Relaxed structures: TaNb3Mo4

In TaNb3Mo4, a fraction x of the Nb atoms was replaced by W. Every composition used one cell of 8 atoms with 3 of these sites, and the atoms and the lattice relaxed.

TaNb3Mo4 (P2/m), relaxed in PBEsol (our DFT code):
{"group": "P2/m", "cell": {"a": 2.78, "b": 8.944, "c": 5.314, "beta": 99.46}, "sites": [["Mo", "4o", 0.252, 0.2502, 0.2502], ["Nb", "1c", 0, 0, 0.5], ["Nb", "1d", 0.5, 0, 0], ["Nb", "1e", 0.5, 0.5, 0], ["Ta", "1f", 0, 0.5, 0.5]]}

TaNb3Mo4 (P2/m), relaxed in SG4 (VASP):
{"group": "P2/m", "cell": {"a": 2.782, "b": 8.945, "c": 5.315, "beta": 99.43}, "sites": [["Mo", "4o", 0.252, 0.2501, 0.2501], ["Nb", "1c", 0, 0, 0.5], ["Nb", "1d", 0.5, 0, 0], ["Nb", "1e", 0.5, 0.5, 0], ["Ta", "1f", 0, 0.5, 0.5]]}

TaNb3Mo4 (P2/m), relaxed in r2SCAN+SOC (our DFT code):
{"group": "P2/m", "cell": {"a": 2.813, "b": 8.963, "c": 5.356, "beta": 99.18}, "sites": [["Mo", "4o", 0.2523, 0.2505, 0.2504], ["Nb", "1c", 0, 0, 0.5], ["Nb", "1d", 0.5, 0, 0], ["Nb", "1e", 0.5, 0.5, 0], ["Ta", "1f", 0, 0.5, 0.5]]}

TaNb3Mo4 (P2/m), relaxed in HSE06 (our DFT code):
{"group": "P2/m", "cell": {"a": 2.816, "b": 8.877, "c": 5.335, "beta": 98.86}, "sites": [["Mo", "4o", 0.2522, 0.2501, 0.25], ["Nb", "1c", 0, 0, 0.5], ["Nb", "1d", 0.5, 0, 0], ["Nb", "1e", 0.5, 0.5, 0], ["Ta", "1f", 0, 0.5, 0.5]]}

TaNb3Mo4 (P2/m), relaxed in LDA (SIESTA):
{"group": "P2/m", "cell": {"a": 2.764, "b": 8.913, "c": 5.285, "beta": 99.59}, "sites": [["Mo", "4o", 0.2517, 0.2505, 0.2504], ["Nb", "1c", 0, 0, 0.5], ["Nb", "1d", 0.5, 0, 0], ["Nb", "1e", 0.5, 0.5, 0], ["Ta", "1f", 0, 0.5, 0.5]]}

TaNb2WMo4 (P2/m), relaxed in PBEsol (our DFT code):
{"group": "P2/m", "cell": {"a": 2.766, "b": 8.935, "c": 5.287, "beta": 99.71}, "sites": [["Mo", "4o", 0.2517, 0.2471, 0.2491], ["Nb", "1c", 0, 0, 0.5], ["Nb", "1e", 0.5, 0.5, 0], ["Ta", "1f", 0, 0.5, 0.5], ["W", "1d", 0.5, 0, 0]]}

TaNb2WMo4 (P2/m), relaxed in SG4 (VASP):
{"group": "P2/m", "cell": {"a": 2.768, "b": 8.942, "c": 5.289, "beta": 99.72}, "sites": [["Mo", "4o", 0.2516, 0.2472, 0.2491], ["Nb", "1c", 0, 0, 0.5], ["Nb", "1e", 0.5, 0.5, 0], ["Ta", "1f", 0, 0.5, 0.5], ["W", "1d", 0.5, 0, 0]]}

TaNb2WMo4 (P2/m), relaxed in r2SCAN+SOC (our DFT code):
{"group": "P2/m", "cell": {"a": 2.788, "b": 8.984, "c": 5.322, "beta": 99.62}, "sites": [["Mo", "4o", 0.2522, 0.2471, 0.2491], ["Nb", "1c", 0, 0, 0.5], ["Nb", "1e", 0.5, 0.5, 0], ["Ta", "1f", 0, 0.5, 0.5], ["W", "1d", 0.5, 0, 0]]}

TaNb2WMo4 (P2/m), relaxed in HSE06 (our DFT code):
{"group": "P2/m", "cell": {"a": 2.781, "b": 8.945, "c": 5.3, "beta": 99.64}, "sites": [["Mo", "4o", 0.2525, 0.2467, 0.2492], ["Nb", "1c", 0, 0, 0.5], ["Nb", "1e", 0.5, 0.5, 0], ["Ta", "1f", 0, 0.5, 0.5], ["W", "1d", 0.5, 0, 0]]}

TaNb2WMo4 (P2/m), relaxed in LDA (SIESTA):
{"group": "P2/m", "cell": {"a": 2.751, "b": 8.899, "c": 5.258, "beta": 99.74}, "sites": [["Mo", "4o", 0.2516, 0.2474, 0.2493], ["Nb", "1c", 0, 0, 0.5], ["Nb", "1e", 0.5, 0.5, 0], ["Ta", "1f", 0, 0.5, 0.5], ["W", "1d", 0.5, 0, 0]]}

TaNbW2Mo4 (P2/m), relaxed in PBEsol (our DFT code):
{"group": "P2/m", "cell": {"a": 2.749, "b": 8.93, "c": 5.26, "beta": 99.89}, "sites": [["Mo", "4o", 0.2522, 0.25, 0.2504], ["Nb", "1d", 0.5, 0, 0], ["Ta", "1f", 0, 0.5, 0.5], ["W", "1c", 0, 0, 0.5], ["W", "1e", 0.5, 0.5, 0]]}

TaNbW2Mo4 (P2/m), relaxed in HSE06 (our DFT code):
{"group": "P2/m", "cell": {"a": 2.763, "b": 8.932, "c": 5.275, "beta": 99.88}, "sites": [["Mo", "4o", 0.2526, 0.2498, 0.2506], ["Nb", "1d", 0.5, 0, 0], ["Ta", "1f", 0, 0.5, 0.5], ["W", "1c", 0, 0, 0.5], ["W", "1e", 0.5, 0.5, 0]]}

TaW3Mo4 (P2/m), relaxed in PBEsol (our DFT code):
{"group": "P2/m", "cell": {"a": 2.739, "b": 8.907, "c": 5.232, "beta": 99.93}, "sites": [["Mo", "4o", 0.2512, 0.2475, 0.249], ["Ta", "1f", 0, 0.5, 0.5], ["W", "1c", 0, 0, 0.5], ["W", "1d", 0.5, 0, 0], ["W", "1e", 0.5, 0.5, 0]]}

TaW3Mo4 (P2/m), relaxed in HSE06 (our DFT code):
{"group": "P2/m", "cell": {"a": 2.753, "b": 8.917, "c": 5.239, "beta": 99.94}, "sites": [["Mo", "4o", 0.2523, 0.2473, 0.249], ["Ta", "1f", 0, 0.5, 0.5], ["W", "1c", 0, 0, 0.5], ["W", "1d", 0.5, 0, 0], ["W", "1e", 0.5, 0.5, 0]]}

TaW3Mo4 (P2/m), relaxed in LDA (SIESTA):
{"group": "P2/m", "cell": {"a": 2.726, "b": 8.863, "c": 5.206, "beta": 99.92}, "sites": [["Mo", "4o", 0.2511, 0.2478, 0.2491], ["Ta", "1f", 0, 0.5, 0.5], ["W", "1c", 0, 0, 0.5], ["W", "1d", 0.5, 0, 0], ["W", "1e", 0.5, 0.5, 0]]}
